Computed properties of Cr3WTi2C6 (C2/m)

This crystal was built from Nb3WTi2C6 (C2/m; itself made from TiNbC2 by substitution) by replacing Nb by Cr.

How was it computed?
VASP relaxed the cell in r2SCAN, with PBE PAW potentials (C, Ti_sv, Cr, W_sv), a 520 eV cutoff, Gaussian smearing of 0.1 eV. A copy was also relaxed with PBEsol (VASP) and the machine-learned potential SevenNet-0.

Computing times, on virtual CPUs of a shared Intel Xeon server
Method | k-points | One run
r2SCAN (VASP) | 7×7×6 | not given
r2SCAN (GPAW) | 7×7×6 | 10 min on 8 CPUs
PBEsol (VASP) | 7×7×6 | not given
TASK (VASP) | 7×7×6 | not given
SevenNet-0 | n/a | under 1 s on 1 CPU
One run is the wall time to compute the 12-atom cell from scratch, at fixed geometry with those k-points, plus any analysis of its bands, orbitals and charges, which differs between methods.

r2SCAN tends to overstate a metal's moments. The formation energy's elemental references include diamond-cubic C. The density of states is a broadened average over interpolated bands, and can be 20% or more from the value at the Fermi level itself. The spins were started parallel, and another order may lie lower.

What does the calculation predict?
Property | r2SCAN | PBEsol | SevenNet-0
Formation energy (eV/atom) | −0.332 | −0.275 | −0.297
Spin moment per atom (μB) | 0.52 | 0.18 | n/a
Volume per atom (Å³) | 9.61 | 9.09 | 9.39
Bulk modulus (GPa) | n/a | n/a | 240
Density of states within 0.4 eV of E_F (states/eV per atom) | 0.39 | 0.64 | n/a

It has no band gap in r2SCAN.

What is known of its stability?
At 0 K, SevenNet-0 finds it unstable, with imaginary vibration at the zone centre (down to 70i cm⁻¹).

Where are the atoms?
The crystal is monoclinic (C2/m). Its primitive cell in fractional coordinates:
a, b, c = 5.265, 5.265, 5.112 Å; α, β, γ = 99.88°, 99.88°, 119.99°
C 0.4143 0.0822 0.2432
C 0.9178 0.5857 0.7568
C 0.0822 0.4143 0.2432
C 0.5857 0.9178 0.7568
C 0.746 0.746 0.2424
C 0.254 0.254 0.7576
Ti 0.1667 0.8333 0.5
Ti 0.8333 0.1667 0.5
Cr 0.6682 0.3318 0
Cr 0.3318 0.6682 0
Cr 0 0 0
W 0.5 0.5 0.5